Tetragonal Ba5Sb2OS from first principles

Ba5Sb2OS was built from Ba5Sb2OSe (P4/mmm) by replacing Se by S.

VASP relaxed the cell in HSE06, with PBE PAW potentials (O, S, Sb_GW, Ba_sv_GW), a 520 eV cutoff, Gaussian smearing of 0.02 eV, 25% exact exchange screened at 0.2 1/Å, and energies, forces and stresses corrected to twice the k-points along each axis by r2SCAN's change. A copy was also relaxed with r2SCAN (VASP) and the machine-learned potential MACE-MPA-0.

Computing times, on virtual CPUs of a shared AMD EPYC server
Method | k-points | One run
HSE06 (VASP) | 4×4×2 | not given
r2SCAN (VASP) | 5×5×2 | not given
TASK (GPAW) | 5×5×2 | 3.6 min on 6 CPUs
MVS (VASP) | 5×5×2 | not given
r2SCAN0 (VASP) | 3×3×1 | not given
MACE-MPA-0 | n/a | under 1 s on 1 CPU
One run is the wall time to compute the 9-atom cell from scratch, at fixed geometry with those k-points, plus any analysis of its bands, orbitals and charges, which differs between methods. Semilocal runs correct the energies, forces and stresses of HSE06 (VASP) for a coarse k-mesh, and a single run's time leaves them out.

A machine-learned potential finds that this structure, once disturbed, distorts and gains at least 13 meV per atom. Spin-orbit coupling is left out of the properties listed below, though the crystal holds Sb. The formation energy's elemental references include the S8 molecule. The HSE06 k-mesh is coarse, which can put its gap about 0.05 eV off.

The crystal is tetragonal, P4/mmm (No. 123), with a = 5.154 Å, c = 12.343 Å. Its sites are O 1d (1/2, 1/2, 1/2); S 1c (1/2, 1/2, 0); Sb 2g (0, 0, 0.2904); Ba 1a (0, 0, 0), 2e (0, 1/2, 1/2), 2h (1/2, 1/2, 0.2440).

Band gap (eV): HSE06 gives 1.17, r2SCAN gives 0.91
Formation energy (eV/atom): HSE06 gives −1.764, r2SCAN gives −1.875, MACE-MPA-0 gives −1.587
Volume per atom (Å³): HSE06 gives 36.43, r2SCAN gives 36.70, MACE-MPA-0 gives 37.44
Bulk modulus (GPa): MACE-MPA-0 gives 32

In HSE06 the gap is direct; the valence edge is mainly Sb p; the conduction edge is mainly Ba d. r2SCAN0 typically makes a semiconductor's gap 0.7 eV too wide. The hybrid r2SCAN0 in the program VASP disagrees on the band gap, giving 1.95 eV. TASK in the program GPAW disagrees on the band gap, giving 1.75 eV.

At 0 K, PBEsol in the program VASP finds it unstable, with imaginary vibration at the zone centre (down to 98i cm⁻¹).